Relaxed structures: Cs3As5O9

In Cs3As5O9, every Cs atom was replaced by K or Rb. Each began in the structure of Cs3As5O9, and the atoms and the lattice relaxed within its symmetry.

Cs3As5O9 (P31m), relaxed in PBEsol (VASP):
{"group": "P31m", "cell": {"a": 8.464, "c": 6.077}, "sites": [["As", "2b", "1/3", "2/3", 0.4694], ["As", "3c", 0, 0.7472, 0.4972], ["Cs", "3c", 0, 0.3743, 0.9994], ["O", "3c", 0, 0.6815, 0.2323], ["O", "6d", 0.1893, 0.7256, 0.6278]]}

Cs3As5O9 (P31m), relaxed in r2SCAN (our DFT code):
{"group": "P31m", "cell": {"a": 8.584, "c": 6.043}, "sites": [["As", "2b", "1/3", "2/3", 0.4696], ["As", "3c", 0, 0.7385, 0.5011], ["Cs", "3c", 0, 0.3705, 0.9966], ["O", "3c", 0, 0.6818, 0.2354], ["O", "6d", 0.184, 0.7125, 0.6256]]}

K3As5O9 (P31m), unstable to distortion according to a learned potential, relaxed in PBEsol (VASP):
{"group": "P31m", "cell": {"a": 8.286, "c": 5.711}, "sites": [["As", "2b", "1/3", "2/3", 0.4739], ["As", "3c", 0, 0.7516, 0.4962], ["K", "3c", 0, 0.4079, 0.967], ["O", "3c", 0, 0.6668, 0.2248], ["O", "6d", 0.1928, 0.7341, 0.6467]]}

K3As5O9 (P31m), unstable to distortion according to a learned potential, relaxed in r2SCAN (our DFT code):
{"group": "P31m", "cell": {"a": 8.348, "c": 5.579}, "sites": [["As", "2b", "1/3", "2/3", 0.4727], ["As", "3c", 0, 0.7483, 0.4998], ["K", "3c", 0, 0.4014, 0.9732], ["O", "3c", 0, 0.6749, 0.2199], ["O", "6d", 0.1897, 0.7262, 0.6447]]}

Rb3As5O9 (P31m), relaxed in PBEsol (VASP):
{"group": "P31m", "cell": {"a": 8.339, "c": 5.834}, "sites": [["As", "2b", "1/3", "2/3", 0.4706], ["As", "3c", 0, 0.7518, 0.4962], ["O", "3c", 0, 0.6782, 0.2238], ["O", "6d", 0.1916, 0.7316, 0.6371], ["Rb", "3c", 0, 0.3851, 0.9895]]}

Rb3As5O9 (P31m), held on the lattice of Cs3As5O9, relaxed in PBEsol (VASP):
{"group": "P31m", "cell": {"a": 8.464, "c": 6.077}, "sites": [["As", "2b", "1/3", "2/3", 0.4771], ["As", "3c", 0, 0.7418, 0.4946], ["O", "3c", 0, 0.6613, 0.2379], ["O", "6d", 0.1889, 0.7252, 0.6375], ["Rb", "3c", 0, 0.3965, 0.9717]]}

Rb3As5O9 (P31m), held on the lattice of Cs3As5O9, relaxed in r2SCAN (our DFT code):
{"group": "P31m", "cell": {"a": 8.584, "c": 6.043}, "sites": [["As", "2b", "1/3", "2/3", 0.4776], ["As", "3c", 0, 0.7342, 0.4977], ["O", "3c", 0, 0.6632, 0.2391], ["O", "6d", 0.1844, 0.7137, 0.6349], ["Rb", "3c", 0, 0.3925, 0.9724]]}
